Relaxed structures: Al6As5Sb

In Al6As5Sb, one Sb atom in 4 was replaced by P, Sn or Te. All runs used one cell of 48 atoms, in which the atoms and the lattice relaxed.

Al6As5Sb (R3), relaxed in r2SCAN+D3(BJ):
{"group": "R3", "cell": {"a": 7.003, "c": 19.969}, "sites": [["Al", "3a", 0, 0, 0.0022], ["Al", "3a", 0, 0, 0.3385], ["Al", "3a", 0, 0, 0.6639], ["Al", "9b", 0.02, 0.6831, 0.4979], ["As", "3a", 0, 0, 0.54], ["As", "3a", 0, 0, 0.8777], ["As", "9b", 0.0047, 0.6669, 0.3748], ["Sb", "3a", 0, 0, 0.2078]]}

P substituting for Sb in Al6As5Sb (R3), 1 in 4, relaxed in r2SCAN:
{"group": "R3", "cell": {"a": 14.001, "c": 19.955}, "sites": [["Al", "3a", 0, 0, 0.0007], ["Al", "3a", 0, 0, 0.3283], ["Al", "3a", 0, 0, 0.6638], ["Al", "9b", 0, 0.4999, 0.0013], ["Al", "9b", 0.001, 0.6755, 0.1653], ["Al", "9b", 0.0012, 0.5009, 0.6651], ["Al", "9b", 0.0015, 0.1628, 0.1682], ["Al", "9b", 0.0099, 0.1677, 0.8311], ["Al", "9b", 0.1669, 0.3346, 0.6728], ["Al", "9b", 0.1696, 0.0114, 0.4962], ["As", "3a", 0, 0, 0.5395], ["As", "3a", 0, 0, 0.8763], ["As", "9b", 0.0002, 0.1649, 0.7079], ["As", "9b", 0.0017, 0.6682, 0.042], ["As", "9b", 0.0022, 0.1666, 0.0439], ["As", "9b", 0.0038, 0.5018, 0.8767], ["As", "9b", 0.1668, 0.0024, 0.3722], ["As", "9b", 0.1685, 0.3375, 0.8743], ["P", "3a", 0, 0, 0.2078], ["Sb", "9b", 0.0004, 0.4989, 0.2082]]}

P substituting for Sb in Al6As5Sb (R3), 1 in 4, relaxed in PBEsol:
{"group": "R3", "cell": {"a": 13.987, "c": 19.918}, "sites": [["Al", "3a", 0, 0, 0.0009], ["Al", "3a", 0, 0, 0.3281], ["Al", "3a", 0, 0, 0.6635], ["Al", "9b", 0.0012, 0.6756, 0.1654], ["Al", "9b", 0.0013, 0.5009, 0.6649], ["Al", "9b", 0.0017, 0.1627, 0.1683], ["Al", "9b", 0.01, 0.1676, 0.831], ["Al", "9b", 0.1666, 0.3334, 0.335], ["Al", "9b", 0.167, 0.3347, 0.6729], ["Al", "9b", 0.1699, 0.0117, 0.4961], ["As", "3a", 0, 0, 0.5392], ["As", "3a", 0, 0, 0.8766], ["As", "9b", 0.0003, 0.1647, 0.7078], ["As", "9b", 0.0019, 0.6683, 0.0419], ["As", "9b", 0.0023, 0.1667, 0.044], ["As", "9b", 0.0039, 0.5017, 0.877], ["As", "9b", 0.1668, 0.0024, 0.3721], ["As", "9b", 0.1684, 0.3376, 0.8741], ["P", "3a", 0, 0, 0.2077], ["Sb", "9b", 0.0005, 0.4988, 0.2081]]}

P substituting for Sb in Al6As5Sb (R3), 1 in 4, relaxed in r2SCAN+D3(BJ):
{"group": "R3", "cell": {"a": 13.936, "c": 19.865}, "sites": [["Al", "3a", 0, 0, 0.0008], ["Al", "3a", 0, 0, 0.3283], ["Al", "3a", 0, 0, 0.6637], ["Al", "9b", 0.0011, 0.6755, 0.1653], ["Al", "9b", 0.0012, 0.5009, 0.6651], ["Al", "9b", 0.0015, 0.1628, 0.1682], ["Al", "9b", 0.01, 0.1677, 0.831], ["Al", "9b", 0.1666, 0.3333, 0.3347], ["Al", "9b", 0.1669, 0.3346, 0.6728], ["Al", "9b", 0.1697, 0.0116, 0.4961], ["As", "3a", 0, 0, 0.5395], ["As", "3a", 0, 0, 0.8765], ["As", "9b", 0.0002, 0.1648, 0.7079], ["As", "9b", 0.0017, 0.6682, 0.0419], ["As", "9b", 0.0023, 0.1667, 0.0439], ["As", "9b", 0.0038, 0.5017, 0.8768], ["As", "9b", 0.1668, 0.0024, 0.3722], ["As", "9b", 0.1685, 0.3375, 0.8743], ["P", "3a", 0, 0, 0.2078], ["Sb", "9b", 0.0004, 0.4988, 0.2082]]}

Sn substituting for Sb in Al6As5Sb (R3), 1 in 4, spin-polarized, relaxed in r2SCAN:
{"group": "R3", "cell": {"a": 14.072, "c": 20.095}, "sites": [["Al", "3a", 0, 0, 0.0022], ["Al", "3a", 0, 0, 0.3375], ["Al", "3a", 0, 0, 0.6643], ["Al", "9b", 0, 0.5002, 0.3385], ["Al", "9b", 0.0005, 0.5001, 0.0021], ["Al", "9b", 0.0017, 0.6771, 0.1645], ["Al", "9b", 0.0018, 0.1753, 0.1639], ["Al", "9b", 0.0082, 0.1649, 0.8311], ["Al", "9b", 0.1668, 0.334, 0.9971], ["Al", "9b", 0.1684, 0.0098, 0.4981], ["As", "3a", 0, 0, 0.5406], ["As", "3a", 0, 0, 0.8776], ["As", "9b", 0, 0.6643, 0.7081], ["As", "9b", 0.0001, 0.1646, 0.7082], ["As", "9b", 0.0001, 0.4998, 0.8776], ["As", "9b", 0.0023, 0.1696, 0.0409], ["As", "9b", 0.1665, 0.3335, 0.8734], ["As", "9b", 0.1667, 0.4978, 0.0422], ["Sb", "9b", 0.1663, 0.8329, 0.5412], ["Sn", "3a", 0, 0, 0.2083]]}

Sn substituting for Sb in Al6As5Sb (R3), 1 in 4, spin-polarized, relaxed in PBEsol:
{"group": "R3", "cell": {"a": 14.058, "c": 20.04}, "sites": [["Al", "3a", 0, 0, 0.0031], ["Al", "3a", 0, 0, 0.3373], ["Al", "3a", 0, 0, 0.664], ["Al", "9b", 0.0001, 0.5002, 0.3386], ["Al", "9b", 0.0005, 0.5001, 0.0026], ["Al", "9b", 0.002, 0.6776, 0.1646], ["Al", "9b", 0.002, 0.1754, 0.1642], ["Al", "9b", 0.008, 0.1644, 0.8312], ["Al", "9b", 0.1667, 0.334, 0.9968], ["Al", "9b", 0.1686, 0.01, 0.4982], ["As", "3a", 0, 0, 0.5403], ["As", "3a", 0, 0, 0.8783], ["As", "9b", 0, 0.1644, 0.7081], ["As", "9b", 0, 0.6641, 0.708], ["As", "9b", 0, 0.4996, 0.5397], ["As", "9b", 0.0025, 0.1699, 0.0408], ["As", "9b", 0.1662, 0.3333, 0.2114], ["As", "9b", 0.1669, 0.4978, 0.042], ["Sb", "9b", 0.1662, 0.8328, 0.541], ["Sn", "3a", 0, 0, 0.2077]]}

Sn substituting for Sb in Al6As5Sb (R3), 1 in 4, spin-polarized, relaxed in r2SCAN+D3(BJ):
{"group": "R3", "cell": {"a": 13.999, "c": 20.017}, "sites": [["Al", "3a", 0, 0, 0.0022], ["Al", "3a", 0, 0, 0.3376], ["Al", "3a", 0, 0, 0.6642], ["Al", "9b", 0, 0.5002, 0.3385], ["Al", "9b", 0.0007, 0.5001, 0.0023], ["Al", "9b", 0.0019, 0.6773, 0.1644], ["Al", "9b", 0.002, 0.1753, 0.1636], ["Al", "9b", 0.0083, 0.165, 0.831], ["Al", "9b", 0.1669, 0.3342, 0.9969], ["Al", "9b", 0.1686, 0.01, 0.4982], ["As", "3a", 0, 0, 0.5407], ["As", "3a", 0, 0, 0.8777], ["As", "9b", 0, 0.1645, 0.7082], ["As", "9b", 0.0003, 0.4999, 0.8779], ["As", "9b", 0.0025, 0.6691, 0.0415], ["As", "9b", 0.0025, 0.1698, 0.0407], ["As", "9b", 0.1667, 0.3338, 0.8734], ["As", "9b", 0.1668, 0.4977, 0.0424], ["Sb", "9b", 0.1663, 0.8328, 0.5413], ["Sn", "3a", 0, 0, 0.2087]]}

Te substituting for Sb in Al6As5Sb (R3), 1 in 4, relaxed in r2SCAN:
{"group": "R3", "cell": {"a": 14.128, "c": 19.927}, "sites": [["Al", "3a", 0, 0, 0.0025], ["Al", "3a", 0, 0, 0.3431], ["Al", "3a", 0, 0, 0.6642], ["Al", "9b", 0.0005, 0.5003, 0.339], ["Al", "9b", 0.0005, 0.5012, 0.6649], ["Al", "9b", 0.0016, 0.6756, 0.1643], ["Al", "9b", 0.0017, 0.1824, 0.1639], ["Al", "9b", 0.0082, 0.1649, 0.8313], ["Al", "9b", 0.167, 0.8326, 0.3363], ["Al", "9b", 0.1683, 0.01, 0.4978], ["As", "3a", 0, 0, 0.5394], ["As", "3a", 0, 0, 0.8774], ["As", "9b", 0, 0.501, 0.8774], ["As", "9b", 0.0001, 0.5009, 0.5402], ["As", "9b", 0.0003, 0.6649, 0.7076], ["As", "9b", 0.0004, 0.1643, 0.7077], ["As", "9b", 0.0019, 0.1684, 0.0413], ["As", "9b", 0.1662, 0.4971, 0.0402], ["Sb", "9b", 0.1661, 0.3334, 0.5407], ["Te", "3a", 0, 0, 0.2075]]}

Te substituting for Sb in Al6As5Sb (R3), 1 in 4, relaxed in PBEsol:
{"group": "R3", "cell": {"a": 14.114, "c": 19.877}, "sites": [["Al", "3a", 0, 0, 0.0029], ["Al", "3a", 0, 0, 0.3434], ["Al", "3a", 0, 0, 0.6637], ["Al", "9b", 0.0005, 0.5002, 0.3391], ["Al", "9b", 0.0007, 0.5013, 0.6646], ["Al", "9b", 0.0019, 0.6757, 0.1643], ["Al", "9b", 0.0019, 0.1825, 0.1641], ["Al", "9b", 0.0083, 0.1647, 0.8313], ["Al", "9b", 0.167, 0.8326, 0.3369], ["Al", "9b", 0.1688, 0.0104, 0.4977], ["As", "3a", 0, 0, 0.5388], ["As", "3a", 0, 0, 0.8778], ["As", "9b", 0.0002, 0.5011, 0.54], ["As", "9b", 0.0003, 0.6648, 0.7074], ["As", "9b", 0.0005, 0.164, 0.7075], ["As", "9b", 0.002, 0.1684, 0.0412], ["As", "9b", 0.1656, 0.8322, 0.2113], ["As", "9b", 0.166, 0.4968, 0.04], ["Sb", "9b", 0.1659, 0.3333, 0.5406], ["Te", "3a", 0, 0, 0.2075]]}

Te substituting for Sb in Al6As5Sb (R3), 1 in 4, relaxed in r2SCAN+D3(BJ):
{"group": "R3", "cell": {"a": 14.062, "c": 19.832}, "sites": [["Al", "3a", 0, 0, 0.0025], ["Al", "3a", 0, 0, 0.3431], ["Al", "3a", 0, 0, 0.664], ["Al", "9b", 0.0005, 0.5003, 0.339], ["Al", "9b", 0.0006, 0.5012, 0.6648], ["Al", "9b", 0.0017, 0.6756, 0.1643], ["Al", "9b", 0.0017, 0.1824, 0.164], ["Al", "9b", 0.0083, 0.1648, 0.8313], ["Al", "9b", 0.167, 0.8326, 0.3364], ["Al", "9b", 0.1685, 0.0101, 0.4977], ["As", "3a", 0, 0, 0.5393], ["As", "3a", 0, 0, 0.8776], ["As", "9b", 0, 0.501, 0.8776], ["As", "9b", 0.0001, 0.501, 0.5402], ["As", "9b", 0.0002, 0.6648, 0.7076], ["As", "9b", 0.0004, 0.1642, 0.7077], ["As", "9b", 0.002, 0.1684, 0.0413], ["As", "9b", 0.1661, 0.497, 0.0402], ["Sb", "9b", 0.166, 0.3334, 0.5407], ["Te", "3a", 0, 0, 0.2075]]}
